Relaxed structures: In5Ga3As4Sb4

One point defect at a time was put into In5Ga3As4Sb4: Ga-on-In antisite (site 2 of 5); Sb vacancy (site 4 of 4). The perfect cell has 32 atoms. Its lattice was held, and the atoms relaxed.

A neutral Ga-on-In antisite (site 2 of 5) in In5Ga3As4Sb4 (P1), 32-atom cell, relaxed in r2SCAN:
32
Lattice="0 8.7096 0 1.9226 4.3548 -7.3285 -14.7762 -2.1775 0.0281" pbc="T T T"
As -0.791 6.524 -6.734
As -0.809 10.896 -6.743
Sb -4.684 4.367 -6.586
Sb -4.669 8.696 -6.585
In -12.982 4.337 -6.166
In -12.998 8.727 -6.173
In -1.945 4.359 -5.726
In -1.921 8.706 -5.725
Sb -8.908 4.271 -5.038
Sb -8.896 8.795 -5.038
Sb -12.512 2.174 -4.465
Sb -12.63 6.535 -4.503
In -6.228 4.34 -4.293
In -6.214 8.724 -4.291
Ga -9.968 2.175 -3.788
In -9.949 6.536 -3.776
As -1.709 4.359 -3.03
As -1.735 8.706 -3.025
Sb -5.674 2.18 -2.663
Sb -5.715 6.529 -2.678
Ga -14.072 2.18 -2.325
Ga -14.105 6.53 -2.322
In -2.917 2.182 -2.036
In -2.949 6.528 -2.047
As -9.818 2.178 -1.26
As -13.455 -0.005 -1.087
As -13.454 4.359 -1.084
As -9.799 6.532 -1.134
Ga -7.354 2.179 -0.618
Ga -7.329 6.529 -0.576
Ga -10.997 -0.01 -0.41
Ga -10.996 4.365 -0.408

A neutral Ga-on-In antisite (site 2 of 5) in In5Ga3As4Sb4 (P1), 32-atom cell, relaxed in PBEsol:
32
Lattice="-0.0001 8.6703 -0.0005 1.9204 4.3356 -7.3217 -14.6623 -2.1675 0.0538" pbc="T T T"
As -0.76 6.495 -6.726
As -0.781 10.847 -6.737
Sb -4.627 4.349 -6.566
Sb -4.609 8.656 -6.564
In -12.843 4.319 -6.136
In -12.863 8.687 -6.146
In -1.903 4.34 -5.713
In -1.876 8.667 -5.71
Sb -8.844 4.25 -5.031
Sb -8.829 8.759 -5.03
Sb -12.524 6.507 -4.468
Sb -12.413 2.163 -4.432
In -6.175 4.318 -4.285
In -6.159 8.686 -4.283
Ga -9.878 2.166 -3.754
In -9.852 6.508 -3.745
As -1.703 4.341 -3.028
As -1.728 8.666 -3.023
Sb -5.684 6.499 -2.658
Sb -5.639 2.17 -2.639
Ga -13.962 2.17 -2.292
Ga -13.993 6.5 -2.288
In -2.892 2.174 -2.027
In -2.929 6.498 -2.04
As -9.754 2.169 -1.237
As -13.356 -0.004 -1.072
As -13.355 4.339 -1.069
As -9.733 6.502 -1.112
Ga -7.309 2.17 -0.595
Ga -7.282 6.499 -0.552
Ga -10.911 -0.007 -0.397
Ga -10.911 4.343 -0.396

A neutral Sb vacancy (site 4 of 4) in In5Ga3As4Sb4 (P1), 32-atom cell, relaxed in r2SCAN:
31
Lattice="0 8.7096 0 1.9226 4.3548 -7.3285 -14.7762 -2.1775 0.0281" pbc="T T T"
As -1 6.45 -6.611
As -0.955 11.023 -6.539
Sb -4.698 8.657 -6.425
In 1.628 6.487 -6.224
In -13.09 8.751 -6.091
In -1.932 8.731 -5.637
In -5.306 3.871 -5.456
In -2.304 4.4 -5.406
Sb -8.314 4.442 -5.181
Sb -8.82 8.71 -5.12
Sb -12.64 6.48 -4.506
Sb -12.567 2.232 -4.438
In -6.231 8.471 -4.09
In -9.805 2.345 -3.944
In -9.9 6.453 -3.873
Sb -5.655 2.304 -2.936
As -1.793 8.697 -2.922
As -1.742 4.398 -2.763
Sb -5.829 6.198 -2.538
Ga -14.127 6.515 -2.293
Ga -14.081 2.21 -2.239
In -2.997 2.178 -1.922
In -3.081 6.561 -1.855
As -9.84 2.247 -1.282
As -9.833 6.5 -1.217
As -13.481 -0.008 -1.048
Ga -7.433 2.707 -0.985
As -13.505 4.377 -0.998
Ga -11.01 -0.068 -0.398
Ga -11.018 4.391 -0.448
Ga -7.413 6.594 -0.397

A neutral Sb vacancy (site 4 of 4) in In5Ga3As4Sb4 (P1), 32-atom cell, relaxed in PBEsol:
31
Lattice="-0.0001 8.6703 -0.0005 1.9204 4.3356 -7.3217 -14.6623 -2.1675 0.0538" pbc="T T T"
As -0.994 6.418 -6.61
As -0.937 10.962 -6.554
Sb -4.653 8.667 -6.393
In 1.627 6.449 -6.229
In -12.965 8.716 -6.059
In -1.911 8.69 -5.618
In -5.236 3.956 -5.423
In -2.225 4.362 -5.386
Sb -8.22 4.424 -5.144
Sb -8.735 8.655 -5.111
Sb -12.545 6.443 -4.474
Sb -12.448 2.227 -4.398
In -6.161 8.424 -4.054
In -9.691 2.321 -3.906
In -9.815 6.423 -3.831
Sb -5.65 2.325 -2.942
As -1.799 8.652 -2.918
As -1.74 4.362 -2.749
Sb -5.805 6.081 -2.589
Ga -14.027 6.485 -2.259
Ga -13.967 2.193 -2.208
In -3.012 2.156 -1.924
In -3.085 6.518 -1.875
As -9.774 2.224 -1.252
As -9.744 6.478 -1.185
As -13.377 -0.011 -1.024
As -13.409 4.356 -0.977
Ga -7.37 2.691 -0.93
Ga -10.911 -0.055 -0.378
Ga -10.931 4.372 -0.442
Ga -7.317 6.612 -0.4
